Relaxed structures: Mo2Ru3Ni3

In Mo2Ru3Ni3, every Ru atom was replaced by Co, Cu or Ir. Each began in the structure of Mo2Ru3Ni3, and the atoms and the lattice relaxed within its symmetry.

Mo2Ru3Ni3 (P-6m2), relaxed in PBEsol (VASP):
{"group": "P-6m2", "cell": {"a": 5.323, "c": 4.155}, "sites": [["Mo", "1a", 0, 0, 0], ["Mo", "1d", "1/3", "2/3", 0.5], ["Ni", "3k", 0.3336, 0.1668, 0.5], ["Ru", "3j", 0.505, 0.01, 0]]}

Mo2Co3Ni3 (P-6m2), relaxed in PBEsol (VASP):
{"group": "P-6m2", "cell": {"a": 5.036, "c": 4.092}, "sites": [["Co", "3j", 0.5033, 0.0067, 0], ["Mo", "1a", 0, 0, 0], ["Mo", "1d", "1/3", "2/3", 0.5], ["Ni", "3k", 0.3404, 0.1702, 0.5]]}

Mo2Cu3Ni3 (P-6m2), relaxed in PBEsol (VASP):
{"group": "P-6m2", "cell": {"a": 5.156, "c": 4.164}, "sites": [["Cu", "3j", 0.5046, 0.0091, 0], ["Mo", "1a", 0, 0, 0], ["Mo", "1d", "1/3", "2/3", 0.5], ["Ni", "3k", 0.3282, 0.1641, 0.5]]}

Mo2Ir3Ni3 (P-6m2), relaxed in PBEsol (VASP):
{"group": "P-6m2", "cell": {"a": 5.354, "c": 4.208}, "sites": [["Ir", "3j", 0.5035, 0.0071, 0], ["Mo", "1a", 0, 0, 0], ["Mo", "1d", "1/3", "2/3", 0.5], ["Ni", "3k", 0.3266, 0.1633, 0.5]]}

Mo2Co3Ni3 (P-6m2), held on the lattice of Mo2Ru3Ni3, relaxed in r2SCAN (VASP):
{"group": "P-6m2", "cell": {"a": 5.355, "c": 4.172}, "sites": [["Co", "3j", 0.501, 0.002, 0], ["Mo", "1a", 0, 0, 0], ["Mo", "1d", "1/3", "2/3", 0.5], ["Ni", "3k", 0.339, 0.1695, 0.5]]}

Mo2Co3Ni3 (P-6m2), held on the lattice of Mo2Ru3Ni3, relaxed in PBEsol (VASP):
{"group": "P-6m2", "cell": {"a": 5.323, "c": 4.155}, "sites": [["Co", "3j", 0.5009, 0.0018, 0], ["Mo", "1a", 0, 0, 0], ["Mo", "1d", "1/3", "2/3", 0.5], ["Ni", "3k", 0.3391, 0.1696, 0.5]]}
